TaAlW2 (Fm-3m)

TaAlW2 was modelled from TaNbW2 (Fm-3m) by replacing Nb by Al.

How was it computed?
r2SCAN: meta-GGA DFT (VASP), gave the structure
HSE06: hybrid DFT (VASP), at the r2SCAN geometry
PBEsol: plane-wave DFT (VASP), relaxed for itself

Computing times, on virtual CPUs of a shared AMD EPYC server
Method | k-points | One run
r2SCAN (VASP) | 10×10×10 | 70 s on 1 CPU
PBEsol (VASP) | 10×10×10 | 24 s on 1 CPU
rMS-RPBEl (VASP) | 10×10×10 | 60 s on 1 CPU
LAK (VASP) | 10×10×10 | 2.2 min on 1 CPU
HSE06 (VASP) | 8×8×8 | 4.8 min on 16 CPUs
RPA@r2SCAN (VASP) | n/a | 47 min on 8 CPUs
One run is the wall time to compute the 4-atom cell from scratch, at fixed geometry with those k-points, plus any analysis of its bands, orbitals and charges, which differs between methods. HSE06 (VASP) takes its exact exchange from every second k-point along each axis. The RPA's time for a cell covers about twenty starts of its program, on the primitive cell and several k-meshes, which count as one run.

A machine-learned potential finds that this structure, once disturbed, distorts and gains at least 53 meV per atom. HSE06 tends to make a metal's bands too wide and its moments too large, so a GGA is often nearer to measurement. The density of states is a broadened average over interpolated bands, and can be 20% or more from the value at the Fermi level itself.

What does the calculation predict?
Property | Method and value
Formation energy (eV/atom) | r2SCAN gives 0.125, PBEsol gives 0.135
Volume per atom (Å³) | r2SCAN gives 16.08, PBEsol gives 15.86
Bulk modulus (GPa) | PBEsol gives 232
Density of states at E_F (states/eV per atom) | r2SCAN gives 0.92, HSE06 gives 0.71, PBEsol gives 0.93
Shear modulus (GPa) | PBEsol gives 55
Highest phonon at Γ (cm⁻¹) | PBEsol gives 312

It has no band gap in r2SCAN, and the states at the Fermi level are mainly W d. It has none in HSE06 either.

What is known of its stability?
At 0 K, PBEsol finds no imaginary vibration at the zone centre, though the machine-learned potential PET-OMAD-S finds it unstable against strain. In r2SCAN it is unstable against its elements. The RPA's numerical error is about 5 meV per atom in a crystal with a clear gap and 15 in one without, or at times three times that, so it doesn't resolve smaller differences. In RPA@r2SCAN (VASP), at the r2SCAN geometry, this crystal's formation energy from the elements is 0.130 eV/atom.

Where are the atoms?
data_TaAlW2
_symmetry_space_group_name_H-M 'Fm-3m'
_symmetry_Int_Tables_number 225
_cell_length_a 6.36
_cell_length_b 6.36
_cell_length_c 6.36
_cell_angle_alpha 90
_cell_angle_beta 90
_cell_angle_gamma 90
loop_
_atom_site_label
_atom_site_fract_x
_atom_site_fract_y
_atom_site_fract_z
Al1 0 0 0.5
Ta1 0 0 0
W1 0.25 0.25 0.25